Computed properties of SnPb2Si3Ge6 (Cm)

SnPb2Si3Ge6 was derived from SnSiGe2 (Cm; itself made from SiGe by substitution) by replacing 66.7% of the Sn by Pb in an ordered pattern.

How was it computed?
The geometry is from PBEsol (GPAW, 550 eV cutoff) under symmetry constraints. Values from the machine-learned potential PET-OMAD-S follow a separate relaxation.

Computing times, on virtual CPUs of a shared server
Method | k-points | One run
PBEsol (GPAW) | 8×8×3 | 3.1 min on 8 CPUs
PET-OMAD-S | n/a | under 1 s on 1 CPU
One run is the wall time to compute the 12-atom cell from scratch, at fixed geometry with those k-points, plus any analysis of its bands, orbitals and charges, which differs between methods.

The density of states is a broadened average over interpolated bands, and can be 20% or more from the value at the Fermi level itself.

What does the calculation predict?
Property | PBEsol | PET-OMAD-S
Formation energy (eV/atom) | 0.162 | 0.159
Volume per atom (Å³) | 25.50 | 25.47
Bulk modulus (GPa) | n/a | 56
Density of states within 0.4 eV of E_F (states/eV per atom) | 0.11 | n/a

It has no band gap in PBEsol.

What is known of its stability?
At 0 K, PET-OMAD-S finds no imaginary vibration in a supercell of 48 atoms. In PBEsol it is unstable against its elements.

Where are the atoms?
The crystal is monoclinic (Cm). Its primitive cell in POSCAR format:
SnPb2Si3Ge6
1.0
-2.0732 2.9329 -6.2263
2.0732 2.9329 -6.2263
0 -11.8525 -0.0025
Si Ge Pb Sn
3 6 2 1
Direct
0.0032 0.0032 0.0151
0.6665 0.6665 0.319
0.3361 0.3361 0.1668
0.494 0.494 0.8972
0.1612 0.1612 0.7079
0.8178 0.8178 0.524
0.5032 0.5032 0.3488
0.1737 0.1737 0.2066
0.8481 0.8481 0.0629
0.6683 0.6683 0.8495
0.996 0.996 0.4852
0.3319 0.3319 0.6671